Crystal record: Ir2CuGa (Fm-3m)

Ir2CuGa was derived from Rh2CuAl (Fm-3m) by replacing Rh by Ir, then replacing Al by Ga.

Our DFT code relaxed the cell in r2SCAN, with our DFT code's soft PAW datasets, plane waves to 500 eV, Gaussian smearing of 0.1 eV. That geometry also served for RPA@r2SCAN (VASP). A copy was also relaxed with the hybrid HSE06 (our DFT code) and PBEsol (our DFT code).

Computing times, on virtual CPUs of a shared AMD EPYC server
Method | k-points | One run
r2SCAN (our DFT code) | 11×11×11 | 24 s on 1 CPU
r2SCAN (VASP) | 11×11×11 | not given
PBEsol (our DFT code) | 11×11×11 | 19 s on 1 CPU
MS0 (VASP) | 11×11×11 | not given
r2SCAN+D3(BJ) (our DFT code) | 11×11×11 | 15 s on 1 CPU
HSE06 (our DFT code) | 9×9×9 | 49 s on 4 CPUs
RPA@r2SCAN (VASP) | n/a | not given
One run is the wall time to compute the 4-atom cell from scratch, at fixed geometry with those k-points, plus any analysis of its bands, orbitals and charges, which differs between methods. The RPA's time for a cell covers about twenty starts of its program, on the primitive cell and several k-meshes, which count as one run.

The RPA's numerical error is about 5 meV per atom in a crystal with a clear gap and 15 in one without, or at times three times that, so it doesn't resolve smaller differences. HSE06 tends to make a metal's bands too wide and its moments too large, so a GGA is often nearer to measurement. The density of states is a broadened average over interpolated bands, and can be 20% or more from the value at the Fermi level itself.

The crystal is cubic (Fm-3m). Its primitive cell in extended XYZ format, in Å:
4
Lattice="0 2.9865 2.9865 2.9865 0 2.9865 2.9865 2.9865 0" pbc="T T T"
Ga 2.987 2.987 2.987
Cu 0 0 0
Ir 1.493 1.493 1.493
Ir 4.48 4.48 4.48

Formation energy (eV/atom): r2SCAN gives −0.159, HSE06 gives −0.220, PBEsol gives −0.117, RPA@r2SCAN gives −0.159
Volume per atom (Å³): r2SCAN gives 13.32, HSE06 gives 13.31, PBEsol gives 13.20
Bulk modulus (GPa): HSE06 gives 252, PBEsol gives 259
Density of states at E_F (states/eV per atom): r2SCAN gives 0.91, HSE06 gives 0.48, PBEsol gives 1.00
Shear modulus (GPa): HSE06 gives 107, PBEsol gives 97
Debye temperature from elasticity (K): HSE06 gives 362, PBEsol gives 345

It has no band gap in r2SCAN, and the states at the Fermi level are mainly Ir d and Cu d. It has none in HSE06 either.

At 0 K, r2SCAN finds no imaginary vibration at the zone centre.